Relaxed structures: Al4AsN3

In Al4AsN3, one N atom in 12 was replaced by Si or P. All runs used one cell of 32 atoms, in which the atoms and the lattice relaxed.

Si substituting for N in Al4AsN3 (P-43m), 1 in 12, spin-polarized, relaxed in PBE (GPAW):
{"group": "I-42m", "cell": {"a": 9.247, "c": 10.16}, "sites": [["Al", "8i", 0.1098, 0.1098, 0.2946], ["Al", "8i", 0.1173, 0.1173, 0.8708], ["Al", "16j", 0.0968, 0.3831, 0.6332], ["As", "8i", 0.2148, 0.2148, 0.4948], ["N", "2a", 0, 0, 0], ["N", "4c", 0, 0.5, 0], ["N", "16j", 0.0013, 0.2666, 0.7728], ["Si", "2b", 0, 0, 0.5]]}

P substituting for N in Al4AsN3 (P-43m), 1 in 12, relaxed in PBE (GPAW) (doubtful):
{"group": "I-42m", "cell": {"a": 9.595, "c": 9.63}, "sites": [["Al", "8i", 0.1123, 0.1123, 0.864], ["Al", "8i", 0.1285, 0.1285, 0.3323], ["Al", "16j", 0.1053, 0.3879, 0.6354], ["As", "8i", 0.2487, 0.2487, 0.5022], ["N", "2a", 0, 0, 0], ["N", "4c", 0, 0.5, 0], ["N", "16j", 0.0012, 0.2574, 0.2415], ["P", "2b", 0, 0, 0.5]]}
